Relaxed structures: BaRh2Sn

A uniaxial stress strained BaRh2Sn along [0001]. Positive strain is tensile. Indices refer to the conventional cell of the ordered crystal (R-3m). The atoms and the rest of the lattice relaxed, so that the only stress is the imposed one.

BaRh2Sn (R-3m), relaxed in r2SCAN+SOC:
{"group": "R-3m", "cell": {"a": 4.576, "c": 16.763}, "sites": [["Ba", "3a", 0, 0, 0], ["Rh", "6c", 0, 0, 0.1879], ["Sn", "3b", 0, 0, 0.5]]}

BaRh2Sn (R-3m), relaxed in HSE06:
{"group": "R-3m", "cell": {"a": 4.538, "c": 16.617}, "sites": [["Ba", "3a", 0, 0, 0], ["Rh", "6c", 0, 0, 0.1931], ["Sn", "3b", 0, 0, 0.5]]}

BaRh2Sn (R-3m), relaxed in HSE12s:
{"group": "R-3m", "cell": {"a": 4.508, "c": 16.56}, "sites": [["Ba", "3a", 0, 0, 0], ["Rh", "6c", 0, 0, 0.1964], ["Sn", "3b", 0, 0, 0.5]]}

BaRh2Sn (R-3m), -1.5% uniaxial strain along [0001], relaxed in r2SCAN:
{"group": "R-3m", "cell": {"a": 4.582, "c": 16.522}, "sites": [["Ba", "3a", 0, 0, 0], ["Rh", "6c", 0, 0, 0.1883], ["Sn", "3b", 0, 0, 0.5]]}

BaRh2Sn (R-3m), -1.5% uniaxial strain along [0001], relaxed in PBEsol:
{"group": "R-3m", "cell": {"a": 4.558, "c": 16.196}, "sites": [["Ba", "3a", 0, 0, 0], ["Rh", "6c", 0, 0, 0.1886], ["Sn", "3b", 0, 0, 0.5]]}

BaRh2Sn (R-3m), -1.5% uniaxial strain along [0001], relaxed in r2SCAN+SOC:
{"group": "R-3m", "cell": {"a": 4.584, "c": 16.512}, "sites": [["Ba", "3a", 0, 0, 0], ["Rh", "6c", 0, 0, 0.1881], ["Sn", "3b", 0, 0, 0.5]]}

BaRh2Sn (R-3m), -1.5% uniaxial strain along [0001], relaxed in HSE06:
{"group": "R-3m", "cell": {"a": 4.545, "c": 16.367}, "sites": [["Ba", "3a", 0, 0, 0], ["Rh", "6c", 0, 0, 0.1936], ["Sn", "3b", 0, 0, 0.5]]}

BaRh2Sn (R-3m), -1.5% uniaxial strain along [0001], relaxed in HSE12s:
{"group": "R-3m", "cell": {"a": 4.522, "c": 16.309}, "sites": [["Ba", "3a", 0, 0, 0], ["Rh", "6c", 0, 0, 0.196], ["Sn", "3b", 0, 0, 0.5]]}

BaRh2Sn (R-3m), -0.75% uniaxial strain along [0001], relaxed in r2SCAN:
{"group": "R-3m", "cell": {"a": 4.579, "c": 16.648}, "sites": [["Ba", "3a", 0, 0, 0], ["Rh", "6c", 0, 0, 0.1882], ["Sn", "3b", 0, 0, 0.5]]}

BaRh2Sn (R-3m), -0.75% uniaxial strain along [0001], relaxed in PBEsol:
{"group": "R-3m", "cell": {"a": 4.554, "c": 16.319}, "sites": [["Ba", "3a", 0, 0, 0], ["Rh", "6c", 0, 0, 0.1884], ["Sn", "3b", 0, 0, 0.5]]}

BaRh2Sn (R-3m), -0.75% uniaxial strain along [0001], relaxed in r2SCAN+SOC:
{"group": "R-3m", "cell": {"a": 4.58, "c": 16.638}, "sites": [["Ba", "3a", 0, 0, 0], ["Rh", "6c", 0, 0, 0.188], ["Sn", "3b", 0, 0, 0.5]]}

BaRh2Sn (R-3m), -0.75% uniaxial strain along [0001], relaxed in HSE06:
{"group": "R-3m", "cell": {"a": 4.542, "c": 16.492}, "sites": [["Ba", "3a", 0, 0, 0], ["Rh", "6c", 0, 0, 0.1933], ["Sn", "3b", 0, 0, 0.5]]}

BaRh2Sn (R-3m), -0.75% uniaxial strain along [0001], relaxed in HSE12s:
{"group": "R-3m", "cell": {"a": 4.515, "c": 16.434}, "sites": [["Ba", "3a", 0, 0, 0], ["Rh", "6c", 0, 0, 0.1962], ["Sn", "3b", 0, 0, 0.5]]}

BaRh2Sn (R-3m), +0.75% uniaxial strain along [0001], relaxed in r2SCAN:
{"group": "R-3m", "cell": {"a": 4.571, "c": 16.899}, "sites": [["Ba", "3a", 0, 0, 0], ["Rh", "6c", 0, 0, 0.188], ["Sn", "3b", 0, 0, 0.5]]}

BaRh2Sn (R-3m), +0.75% uniaxial strain along [0001], relaxed in PBEsol:
{"group": "R-3m", "cell": {"a": 4.547, "c": 16.566}, "sites": [["Ba", "3a", 0, 0, 0], ["Rh", "6c", 0, 0, 0.1881], ["Sn", "3b", 0, 0, 0.5]]}

BaRh2Sn (R-3m), +0.75% uniaxial strain along [0001], relaxed in r2SCAN+SOC:
{"group": "R-3m", "cell": {"a": 4.572, "c": 16.889}, "sites": [["Ba", "3a", 0, 0, 0], ["Rh", "6c", 0, 0, 0.1878], ["Sn", "3b", 0, 0, 0.5]]}

BaRh2Sn (R-3m), +0.75% uniaxial strain along [0001], relaxed in HSE06:
{"group": "R-3m", "cell": {"a": 4.534, "c": 16.741}, "sites": [["Ba", "3a", 0, 0, 0], ["Rh", "6c", 0, 0, 0.1931], ["Sn", "3b", 0, 0, 0.5]]}

BaRh2Sn (R-3m), +0.75% uniaxial strain along [0001], relaxed in HSE12s:
{"group": "R-3m", "cell": {"a": 4.501, "c": 16.682}, "sites": [["Ba", "3a", 0, 0, 0], ["Rh", "6c", 0, 0, 0.1965], ["Sn", "3b", 0, 0, 0.5]]}

BaRh2Sn (R-3m), +1.5% uniaxial strain along [0001], relaxed in r2SCAN:
{"group": "R-3m", "cell": {"a": 4.567, "c": 17.025}, "sites": [["Ba", "3a", 0, 0, 0], ["Rh", "6c", 0, 0, 0.1879], ["Sn", "3b", 0, 0, 0.5]]}

BaRh2Sn (R-3m), +1.5% uniaxial strain along [0001], relaxed in PBEsol:
{"group": "R-3m", "cell": {"a": 4.544, "c": 16.689}, "sites": [["Ba", "3a", 0, 0, 0], ["Rh", "6c", 0, 0, 0.188], ["Sn", "3b", 0, 0, 0.5]]}

BaRh2Sn (R-3m), +1.5% uniaxial strain along [0001], relaxed in r2SCAN+SOC:
{"group": "R-3m", "cell": {"a": 4.569, "c": 17.015}, "sites": [["Ba", "3a", 0, 0, 0], ["Rh", "6c", 0, 0, 0.1878], ["Sn", "3b", 0, 0, 0.5]]}

BaRh2Sn (R-3m), +1.5% uniaxial strain along [0001], relaxed in HSE06:
{"group": "R-3m", "cell": {"a": 4.53, "c": 16.866}, "sites": [["Ba", "3a", 0, 0, 0], ["Rh", "6c", 0, 0, 0.193], ["Sn", "3b", 0, 0, 0.5]]}

BaRh2Sn (R-3m), +1.5% uniaxial strain along [0001], relaxed in HSE12s:
{"group": "R-3m", "cell": {"a": 4.494, "c": 16.806}, "sites": [["Ba", "3a", 0, 0, 0], ["Rh", "6c", 0, 0, 0.1967], ["Sn", "3b", 0, 0, 0.5]]}

BaRh2Sn (R-3m), +1.5% uniaxial strain along [0001], other dimensions held, relaxed in r2SCAN:
{"group": "R-3m", "cell": {"a": 4.575, "c": 17.025}, "sites": [["Ba", "3a", 0, 0, 0], ["Rh", "6c", 0, 0, 0.1877], ["Sn", "3b", 0, 0, 0.5]]}

BaRh2Sn (R-3m), +1.5% uniaxial strain along [0001], other dimensions held, relaxed in PBEsol:
{"group": "R-3m", "cell": {"a": 4.551, "c": 16.689}, "sites": [["Ba", "3a", 0, 0, 0], ["Rh", "6c", 0, 0, 0.1877], ["Sn", "3b", 0, 0, 0.5]]}

BaRh2Sn (R-3m), +1.5% uniaxial strain along [0001], other dimensions held, relaxed in r2SCAN+SOC:
{"group": "R-3m", "cell": {"a": 4.576, "c": 17.015}, "sites": [["Ba", "3a", 0, 0, 0], ["Rh", "6c", 0, 0, 0.1875], ["Sn", "3b", 0, 0, 0.5]]}

BaRh2Sn (R-3m), +1.5% uniaxial strain along [0001], other dimensions held, relaxed in HSE06:
{"group": "R-3m", "cell": {"a": 4.538, "c": 16.866}, "sites": [["Ba", "3a", 0, 0, 0], ["Rh", "6c", 0, 0, 0.1923], ["Sn", "3b", 0, 0, 0.5]]}

BaRh2Sn (R-3m), +1.5% uniaxial strain along [0001], other dimensions held, relaxed in HSE12s:
{"group": "R-3m", "cell": {"a": 4.508, "c": 16.806}, "sites": [["Ba", "3a", 0, 0, 0], ["Rh", "6c", 0, 0, 0.196], ["Sn", "3b", 0, 0, 0.5]]}
